Relaxed structures: Sc4GeO8

Films of Sc4GeO8 with (100) faces were cut to different thicknesses. Each has the bulk's composition, and bare surfaces. Indices refer to the conventional cell of the ordered crystal (C2/m). The in-plane lattice was held at the bulk's, and all atoms relaxed.

Sc4GeO8 (C2/m), relaxed in HSE06:
{"group": "C2/m", "cell": {"a": 12.161, "b": 3.09, "c": 9.902, "beta": 123.58}, "sites": [["Ge", "2a", 0, 0, 0], ["O", "4i", 0.093, 0.5, 0.9841], ["O", "4i", 0.1061, 0, 0.227], ["O", "4i", 0.1182, 0, 0.719], ["O", "4i", 0.149, 0.5, 0.482], ["Sc", "4i", 0.0298, 0.5, 0.7432], ["Sc", "4i", 0.239, 0, 0.6393]]}

Sc4GeO8 (C2/m), relaxed in PBEsol:
{"group": "C2/m", "cell": {"a": 12.126, "b": 3.085, "c": 9.883, "beta": 123.64}, "sites": [["Ge", "2a", 0, 0, 0], ["O", "4i", 0.0956, 0.5, 0.9861], ["O", "4i", 0.1054, 0, 0.2292], ["O", "4i", 0.1187, 0, 0.7193], ["O", "4i", 0.149, 0.5, 0.4824], ["Sc", "4i", 0.0297, 0.5, 0.7431], ["Sc", "4i", 0.2392, 0, 0.6396]]}

Sc4GeO8 (C2/m), relaxed in r2SCAN+D3(BJ)-ATM:
{"group": "C2/m", "cell": {"a": 12.157, "b": 3.089, "c": 9.876, "beta": 123.94}, "sites": [["Ge", "2a", 0, 0, 0], ["O", "4i", 0.096, 0.5, 0.9886], ["O", "4i", 0.1039, 0, 0.2277], ["O", "4i", 0.1196, 0, 0.7205], ["O", "4i", 0.1486, 0.5, 0.4826], ["Sc", "4i", 0.031, 0.5, 0.7446], ["Sc", "4i", 0.2399, 0, 0.6409]]}

The (100) surface of Sc4GeO8 (C2/m), 5.0 Å film, relaxed in HSE06:
13
Lattice="9.9006 0 0 0 3.0899 0 0 0 17.826" pbc="T T F"
O 7.587 0 6.645
O 4.551 1.545 7.439
Sc 8.408 1.545 7.399
Sc 5.689 0 7.959
O 2.304 0 8.273
O 6.982 1.545 8.843
Ge 3.358 1.545 8.913
O 9.634 1.545 8.983
O 4.411 0 9.553
Sc 1.027 0 9.867
O 2.165 1.545 10.387
Sc 8.208 1.545 10.427
O 9.029 0 11.181

The (100) surface of Sc4GeO8 (C2/m), 5.0 Å film, relaxed in PBEsol:
13
Lattice="9.8826 0 0 0 3.0847 0 0 0 17.826" pbc="T T F"
O 7.562 0 6.645
O 4.545 1.542 7.411
Sc 8.393 1.542 7.408
Sc 5.685 0 7.931
O 2.281 0 8.273
O 6.967 1.542 8.836
Ge 3.352 1.542 8.913
O 9.619 1.542 8.99
O 4.422 0 9.553
Sc 1.018 0 9.895
O 2.158 1.542 10.415
Sc 8.193 1.542 10.418
O 9.024 0 11.181

The (100) surface of Sc4GeO8 (C2/m), 5.0 Å film, relaxed in r2SCAN:
13
Lattice="9.9018 0 0 0 3.0937 0 0 0 17.826" pbc="T T F"
O 7.584 0 6.637
O 4.543 1.547 7.424
Sc 8.418 1.547 7.397
Sc 5.693 0 7.938
O 2.295 0 8.275
O 6.98 1.547 8.835
Ge 3.358 1.547 8.913
O 9.638 1.547 8.991
O 4.421 0 9.551
Sc 1.023 0 9.888
O 2.173 1.547 10.402
Sc 8.2 1.547 10.429
O 9.034 0 11.189

The (100) surface of Sc4GeO8 (C2/m), 5.0 Å film, relaxed in r2SCAN+D3(BJ)-ATM:
13
Lattice="9.8785 0 0 0 3.0887 0 0 0 17.826" pbc="T T F"
O 7.572 0 6.634
O 4.528 1.544 7.419
Sc 8.406 1.544 7.397
Sc 5.681 0 7.93
O 2.285 0 8.278
O 6.963 1.544 8.828
Ge 3.35 1.544 8.913
O 9.616 1.544 8.998
O 4.415 0 9.548
Sc 1.02 0 9.896
O 2.173 1.544 10.407
Sc 8.173 1.544 10.429
O 9.007 0 11.192

The (100) surface of Sc4GeO8 (C2/m), 10.1 Å film, relaxed in HSE06:
26
Lattice="9.9006 0 0 0 3.0899 0 0 0 22.8717" pbc="T T F"
O 6.723 0 7.569
O 9.584 1.545 7.774
O 2.207 0 8.03
Sc 7.667 1.545 8.132
O 4.43 1.545 8.156
Sc 0.35 0 8.773
Ge 2.859 1.545 8.898
Sc 5.331 0 9.106
O 6.474 1.545 9.897
O 8.648 0 10.047
O 1.399 1.545 10.098
O 3.527 0 10.156
Sc 7.967 1.545 11.24
Sc 2.106 0 11.632
O 6.546 1.545 12.715
O 8.674 0 12.773
O 1.425 1.545 12.825
O 3.599 0 12.975
Sc 4.742 1.545 13.765
Ge 7.213 0 13.973
Sc 9.723 1.545 14.099
Sc 2.406 0 14.74
O 5.643 0 14.716
O 7.866 1.545 14.841
O 0.489 0 15.098
O 3.35 1.545 15.303

The (100) surface of Sc4GeO8 (C2/m), 10.1 Å film, relaxed in PBEsol:
26
Lattice="9.8826 0 0 0 3.0847 0 0 0 22.8717" pbc="T T F"
O 6.732 0 7.618
O 9.588 1.542 7.763
O 2.215 0 8.003
O 4.459 1.542 8.153
Sc 7.681 1.542 8.204
Sc 0.365 0 8.764
Ge 2.873 1.542 8.899
Sc 5.339 0 9.136
O 6.464 1.542 9.948
O 8.632 0 10.026
O 1.383 1.542 10.113
O 3.519 0 10.16
Sc 7.979 1.542 11.256
Sc 2.076 0 11.616
O 6.536 1.542 12.712
O 8.672 0 12.759
O 1.423 1.542 12.846
O 3.591 0 12.924
Sc 4.716 1.542 13.736
Ge 7.182 0 13.973
Sc 9.689 1.542 14.108
Sc 2.373 0 14.668
O 5.596 0 14.719
O 7.84 1.542 14.869
O 0.466 0 15.109
O 3.323 1.542 15.253

The (100) surface of Sc4GeO8 (C2/m), 10.1 Å film, relaxed in r2SCAN:
26
Lattice="9.9018 0 0 0 3.0937 0 0 0 22.8717" pbc="T T F"
O 6.733 0 7.587
O 9.598 1.547 7.749
O 2.222 0 8.015
O 4.446 1.547 8.155
Sc 7.683 1.547 8.16
Sc 0.361 0 8.751
Ge 2.871 1.547 8.896
Sc 5.341 0 9.124
O 6.477 1.547 9.925
O 8.654 0 10.027
O 1.394 1.547 10.096
O 3.526 0 10.159
Sc 7.987 1.547 11.248
Sc 2.087 0 11.623
O 6.548 1.547 12.713
O 8.68 0 12.775
O 1.42 1.547 12.844
O 3.597 0 12.947
Sc 4.733 1.547 13.748
Ge 7.203 0 13.976
Sc 9.713 1.547 14.12
Sc 2.391 0 14.712
O 5.628 0 14.717
O 7.852 1.547 14.857
O 0.476 0 15.123
O 3.341 1.547 15.285

The (100) surface of Sc4GeO8 (C2/m), 10.1 Å film, relaxed in r2SCAN+D3(BJ)-ATM:
26
Lattice="9.8785 0 0 0 3.0887 0 0 0 22.8717" pbc="T T F"
O 6.721 0 7.6
O 9.582 1.544 7.747
O 2.224 0 8.016
O 4.446 1.544 8.163
Sc 7.671 1.544 8.175
Sc 0.366 0 8.75
Ge 2.87 1.544 8.899
Sc 5.334 0 9.139
O 6.465 1.544 9.94
O 8.64 0 10.028
O 1.389 1.544 10.096
O 3.517 0 10.162
Sc 7.978 1.544 11.254
Sc 2.073 0 11.618
O 6.533 1.544 12.71
O 8.662 0 12.776
O 1.41 1.544 12.844
O 3.585 0 12.931
Sc 4.717 1.544 13.732
Ge 7.181 0 13.973
Sc 9.685 1.544 14.122
Sc 2.38 0 14.696
O 5.605 0 14.708
O 7.826 1.544 14.856
O 0.469 0 15.125
O 3.33 1.544 15.271

The (100) surface of Sc4GeO8 (C2/m), 15.1 Å film, relaxed in HSE06:
39
Lattice="9.9006 0 0 0 3.0899 0 0 0 27.9175" pbc="T T F"
O 9.594 1.545 7.525
O 2.466 0 7.909
O 6.769 0 7.864
Sc 7.763 1.545 8.291
Sc 0.521 0 8.385
O 4.688 1.545 8.456
Ge 3.023 1.545 8.894
Sc 5.474 0 9.511
O 1.426 1.545 9.806
O 8.944 0 9.92
O 3.476 0 10.238
O 6.706 1.545 10.208
Sc 8.422 1.545 11.22
Sc 1.722 0 11.421
O 0.552 1.545 12.195
O 8.207 0 12.773
O 3.039 0 12.982
O 5.849 1.545 13.094
Sc 3.904 1.545 13.849
Ge 6.715 0 13.959
Sc 9.527 1.545 14.068
O 7.582 1.545 14.824
O 0.491 0 14.935
O 5.224 0 15.145
O 2.978 1.545 15.722
Sc 1.808 0 16.496
Sc 5.008 1.545 16.698
O 0.054 0 17.68
O 6.725 1.545 17.709
O 4.486 0 17.998
O 2.104 1.545 18.112
Sc 7.956 0 18.406
Ge 0.508 1.545 19.024
Sc 3.009 0 19.532
O 8.743 1.545 19.461
Sc 5.667 1.545 19.626
O 1.064 0 20.009
O 6.661 0 20.053
O 3.836 1.545 20.393

The (100) surface of Sc4GeO8 (C2/m), 15.1 Å film, relaxed in PBEsol:
39
Lattice="9.8826 0 0 0 3.0847 0 0 0 27.9175" pbc="T T F"
O 9.588 1.542 7.531
O 2.472 0 7.899
O 6.768 0 7.902
Sc 7.773 1.542 8.341
Sc 0.531 0 8.396
O 4.713 1.542 8.46
Ge 3.034 1.542 8.907
Sc 5.479 0 9.543
O 1.417 1.542 9.823
O 8.938 0 9.928
O 6.707 1.542 10.241
O 3.48 0 10.257
Sc 8.426 1.542 11.239
Sc 1.71 0 11.423
O 0.552 1.542 12.202
O 8.22 0 12.781
O 3.025 0 12.98
O 5.835 1.542 13.074
Sc 3.891 1.542 13.844
Ge 6.703 0 13.959
Sc 9.515 1.542 14.073
O 7.572 1.542 14.844
O 0.498 0 14.938
O 5.187 0 15.136
O 2.972 1.542 15.715
Sc 1.814 0 16.495
Sc 4.98 1.542 16.678
O 0.043 0 17.661
O 6.7 1.542 17.677
O 4.468 0 17.99
O 2.106 1.542 18.094
Sc 7.928 0 18.375
Ge 0.49 1.542 19.01
Sc 2.992 0 19.521
O 8.694 1.542 19.458
Sc 5.633 1.542 19.577
O 1.052 0 20.019
O 6.638 0 20.015
O 3.818 1.542 20.387

The (100) surface of Sc4GeO8 (C2/m), 15.1 Å film, relaxed in r2SCAN:
39
Lattice="9.9018 0 0 0 3.0937 0 0 0 27.9175" pbc="T T F"
O 9.6 1.547 7.506
O 2.475 0 7.895
O 6.775 0 7.872
Sc 7.775 1.547 8.303
Sc 0.526 0 8.373
O 4.697 1.547 8.449
Ge 3.029 1.547 8.887
Sc 5.476 0 9.525
O 1.426 1.547 9.798
O 8.95 0 9.917
O 3.481 0 10.242
O 6.709 1.547 10.221
Sc 8.428 1.547 11.229
Sc 1.714 0 11.415
O 0.549 1.547 12.195
O 8.216 0 12.782
O 3.031 0 12.979
O 5.853 1.547 13.079
Sc 3.904 1.547 13.843
Ge 6.716 0 13.959
Sc 9.529 1.547 14.075
O 7.579 1.547 14.839
O 0.499 0 14.938
O 5.216 0 15.136
O 2.981 1.547 15.722
Sc 1.816 0 16.503
Sc 5.005 1.547 16.689
O 0.05 0 17.676
O 6.724 1.547 17.696
O 4.482 0 18.001
O 2.105 1.547 18.12
Sc 7.956 0 18.392
Ge 0.502 1.547 19.03
Sc 3.004 0 19.544
O 8.735 1.547 19.469
Sc 5.657 1.547 19.614
O 1.056 0 20.023
O 6.657 0 20.046
O 3.832 1.547 20.411

The (100) surface of Sc4GeO8 (C2/m), 15.1 Å film, relaxed in r2SCAN+D3(BJ)-ATM:
39
Lattice="9.8785 0 0 0 3.0887 0 0 0 27.9175" pbc="T T F"
O 9.575 1.544 7.516
O 2.47 0 7.905
O 6.753 0 7.892
Sc 7.755 1.544 8.324
Sc 0.523 0 8.383
O 4.688 1.544 8.465
Ge 3.02 1.544 8.899
Sc 5.461 0 9.547
O 1.417 1.544 9.807
O 8.929 0 9.928
O 6.69 1.544 10.24
O 3.469 0 10.255
Sc 8.408 1.544 11.24
Sc 1.704 0 11.421
O 0.546 1.544 12.203
O 8.2 0 12.79
O 3.02 0 12.98
O 5.843 1.544 13.073
Sc 3.895 1.544 13.837
Ge 6.7 0 13.959
Sc 9.506 1.544 14.08
O 7.558 1.544 14.844
O 0.502 0 14.937
O 5.2 0 15.127
O 2.976 1.544 15.714
Sc 1.818 0 16.497
Sc 4.993 1.544 16.677
O 0.053 0 17.662
O 6.711 1.544 17.677
O 4.472 0 17.989
O 2.105 1.544 18.111
Sc 7.94 0 18.37
Ge 0.503 1.544 19.019
Sc 2.999 0 19.534
O 8.713 1.544 19.453
Sc 5.645 1.544 19.594
O 1.053 0 20.013
O 6.647 0 20.026
O 3.826 1.544 20.402
